Relaxed structures: InAlNSb

Films of InAlNSb with (11-20) faces were cut to different thicknesses. Each has the bulk's composition, and bare surfaces. Indices refer to the conventional cell of the ordered crystal (P3m1). The in-plane lattice was held at the bulk's, and all atoms relaxed.

InAlNSb (P3m1), relaxed in PBEsol (VASP):
{"group": "P3m1", "cell": {"a": 3.869, "c": 6.59}, "sites": [["Al", "1b", "1/3", "2/3", 0.0762], ["In", "1c", "2/3", "1/3", 0.4413], ["N", "1b", "1/3", "2/3", 0.3586], ["Sb", "1c", "2/3", "1/3", 0.8739]]}

InAlNSb (P3m1), relaxed in WC (SIESTA):
{"group": "P3m1", "cell": {"a": 3.906, "c": 6.596}, "sites": [["Al", "1b", "1/3", "2/3", 0.0738], ["In", "1c", "2/3", "1/3", 0.4418], ["N", "1b", "1/3", "2/3", 0.3588], ["Sb", "1c", "2/3", "1/3", 0.8755]]}

The (11-20) surface of InAlNSb (P3m1), 3.9 Å film, relaxed in PBEsol (VASP):
8
Lattice="6.59 0 0 0 6.7008 0 0 0 14.9384" pbc="T T F"
Sb 0.843 5.864 5.825
In 3.315 5.863 7.046
N 4.441 0.837 7.471
Al 6.228 0.838 7.47
N 4.441 4.188 7.468
Al 6.228 4.188 7.468
In 3.315 2.513 7.892
Sb 0.843 2.513 9.114

The (11-20) surface of InAlNSb (P3m1), 3.9 Å film, relaxed in WC (SIESTA):
8
Lattice="6.5972 0 0 0 6.764 0 0 0 14.9384" pbc="T T F"
Sb 0.833 5.919 5.809
In 3.314 5.918 7.05
N 4.446 0.845 7.471
Al 6.251 0.845 7.47
N 4.446 4.227 7.467
Al 6.251 4.227 7.468
In 3.314 2.536 7.888
Sb 0.833 2.537 9.129

The (11-20) surface of InAlNSb (P3m1), 5.8 Å film, relaxed in PBEsol (VASP):
12
Lattice="6.59 0 0 0 6.7008 0 0 0 16.8768" pbc="T T F"
Sb 0.729 5.302 5.957
Al 6.197 0.832 6.743
N 4.409 1.007 6.835
In 3.309 5.935 6.884
Sb 0.91 2.39 8.438
In 3.803 2.359 8.438
N 4.293 4.562 8.438
Al 6.187 4.74 8.438
N 4.409 1.007 10.042
In 3.309 5.935 9.993
Al 6.197 0.832 10.134
Sb 0.729 5.302 10.92

The (11-20) surface of InAlNSb (P3m1), 5.8 Å film, relaxed in WC (SIESTA):
12
Lattice="6.5972 0 0 0 6.764 0 0 0 16.8768" pbc="T T F"
Sb 0.72 5.353 5.946
Al 6.209 0.835 6.741
N 4.402 1.034 6.795
In 3.322 5.987 6.87
Sb 0.907 2.411 8.438
In 3.801 2.373 8.438
N 4.299 4.6 8.438
Al 6.217 4.782 8.438
In 3.322 5.987 10.006
Al 6.209 0.835 10.136
N 4.402 1.034 10.081
Sb 0.72 5.353 10.931

The (11-20) surface of InAlNSb (P3m1), 7.8 Å film, relaxed in PBEsol (VASP):
16
Lattice="6.59 0 0 0 6.7008 0 0 0 18.8151" pbc="T T F"
Sb 0.726 5.436 5.712
Al 6.199 0.741 6.968
In 3.157 5.869 7.06
N 4.418 0.847 7.207
Al 6.182 4.657 8.085
N 4.314 4.51 8.342
Sb 0.872 2.389 8.588
In 3.788 2.354 8.553
Sb 0.872 5.739 10.227
In 3.788 5.704 10.262
N 4.314 1.159 10.474
Al 6.182 1.307 10.73
N 4.418 4.197 11.608
In 3.157 2.519 11.755
Al 6.199 4.092 11.847
Sb 0.726 2.086 13.103

The (11-20) surface of InAlNSb (P3m1), 7.8 Å film, relaxed in WC (SIESTA):
16
Lattice="6.5972 0 0 0 6.764 0 0 0 18.8151" pbc="T T F"
Sb 0.715 5.478 5.698
Al 6.213 0.745 6.951
In 3.169 5.925 7.039
N 4.413 0.878 7.152
Al 6.207 4.699 8.083
N 4.318 4.552 8.345
In 3.783 2.373 8.541
Sb 0.869 2.406 8.579
Sb 0.869 5.788 10.237
In 3.783 5.755 10.274
N 4.318 1.17 10.471
Al 6.207 1.317 10.732
N 4.413 4.26 11.663
In 3.169 2.543 11.776
Al 6.213 4.127 11.864
Sb 0.715 2.096 13.117
